SrIrPdGa2 (P4/nmm)

The starting structure is a calculated one from the Open Quantum Materials Database.

We optimised the atoms and lattice with plane-wave r2SCAN in VASP, keeping the symmetry. For comparison we relaxed it with PBEsol (GPAW) and the machine-learned potential PET-OMat-S.

Computing times, on virtual CPUs of a shared Intel Xeon server
Method | k-points | One run
r2SCAN (VASP) | 7×7×3 | not given
r2SCAN (GPAW) | 7×7×3 | 8 min on 6 CPUs
PBEsol (GPAW) | 7×7×3 | 2.6 min on 2 CPUs
TM (VASP) | 7×7×3 | not given
PET-OMat-S | n/a | under 1 s on 1 CPU
One run is the wall time to compute the 10-atom cell from scratch, at fixed geometry with those k-points, plus any analysis of its bands, orbitals and charges, which differs between methods.

The density of states is a broadened average over interpolated bands, and can be 20% or more from the value at the Fermi level itself.

The crystal is tetragonal, P4/nmm (No. 129, origin choice 1), with a = 4.374 Å, c = 10.159 Å. Its sites are Ga 2b (0, 0, 1/2), 2c (0, 1/2, 0.1278); Sr 2c (1/2, 0, 0.2511); Pd 2a (0, 0, 0); Ir 2c (0, 1/2, 0.3726).

Property | r2SCAN | PBEsol | PET-OMat-S
Formation energy (eV/atom) | −0.716 | −0.627 | −0.648
Volume per atom (Å³) | 19.43 | 19.16 | 20.03
Bulk modulus (GPa) | n/a | n/a | 93
Density of states at E_F (states/eV per atom) | 0.48 | 0.50 | n/a
Highest phonon at Γ (cm⁻¹) | n/a | 223 | 208

It has no band gap in r2SCAN.

At 0 K, PBEsol finds no imaginary vibration at the zone centre.